CaRhP (P63/mmc)

CaRhP was built from CaNiP (P63/mmc) by replacing Ni by Rh.

Method
r2SCAN: meta-GGA DFT (our DFT code), gave the structure
HSE06: hybrid DFT (our DFT code), relaxed for itself

Computing times, on virtual CPUs of a shared Intel Xeon server
Method | k-points | One run
r2SCAN (our DFT code) | 11×11×4 | 46 s on 1 CPU
r2SCAN+SOC (our DFT code) | 11×11×4 | 85 s on 1 CPU
MS-B86bl (VASP) | 11×11×4 | not given
HSE06 (our DFT code) | 9×9×3 | 45 s on 4 CPUs
PBEsol+DMFT (w2dynamics) | 14×14×6 | not given
One run is the wall time to compute the 6-atom cell from scratch, at fixed geometry with those k-points, plus any analysis of its bands, orbitals and charges, which differs between methods. DMFT's k-points and times are for primitive cells, which can have fewer atoms, and one run covers its bands and all the iterations of its loop.

The formation energy's elemental references include orthorhombic P. The plasma energy is the unscreened one, from the bands' slopes on the Fermi surface, which was sampled on a fine grid of its own, and not on the k-mesh. It is not the plasmon's energy, which is shifted by transitions between bands. Among metals that have been measured, Drude fits to optical data mostly come within 10% of such values for simple and noble metals. They are up to about 40% lower for transition metals and their compounds, and lower still for strongly correlated ones. The mean over directions is a root mean square, and can be far from the value in any one direction: here the values in the basal plane and along c differ by a factor of up to 2.9. The product ρλ of resistivity and mean free path follows from the Fermi surface alone, which was sampled on a fine grid of its own, and not on the k-mesh. It assumes one mean free path λ for all electrons, and gives neither ρ nor λ by itself. The smaller it is, the less resistivity a thin film's or wire's surfaces add. As a guide to real films it is rough: among metals that have been measured, fits to resistivity against thickness match it for some, and are larger for most, at times tenfold. The mean over directions is a harmonic one, and can be far from the value in any one direction: here the values in the basal plane and along c differ by a factor of up to 4.6. HSE06 tends to make a metal's bands too wide and its moments too large, so a GGA is often nearer to measurement.

Structure
data_CaRhP
_symmetry_space_group_name_H-M 'P63/mmc'
_symmetry_Int_Tables_number 194
_cell_length_a 3.948
_cell_length_b 3.948
_cell_length_c 8.661
_cell_angle_alpha 90
_cell_angle_beta 90
_cell_angle_gamma 120
loop_
_atom_site_label
_atom_site_fract_x
_atom_site_fract_y
_atom_site_fract_z
P1 0.6667 0.3333 0.25
Ca1 0 0 0
Rh1 0.3333 0.6667 0.25

Properties
Method | Formation energy (eV/atom) | Volume per atom (Å³) | Drude plasma energy (mean over directions), in eV | Resistivity times mean free path, ρλ (mean over directions), in 10⁻¹⁶ Ω m²
r2SCAN | −1.079 | 19.48 | 5.77 | 10.2
HSE06 | −1.072 | 19.40 | n/a | n/a

It has no band gap in r2SCAN. It has none in HSE06 either. Dynamical mean-field theory (PBEsol+DMFT in w2dynamics; U = 4.5 eV and J = 0.67 eV on Rh d; a static U of 2 eV on P p) describes the paramagnet at 600 K. Such results depend on U and J, and some true Mott insulators stay metals. The paramagnet is a Fermi liquid. It has a mass enhancement of 1.1 and no large unscreened d moment.

Stability
At 0 K, PBEsol in our DFT code finds an imaginary vibration in a supercell of 192 atoms, which may only come from too few k-points, though PBEsol in the program VASP finds no imaginary vibration at the zone centre.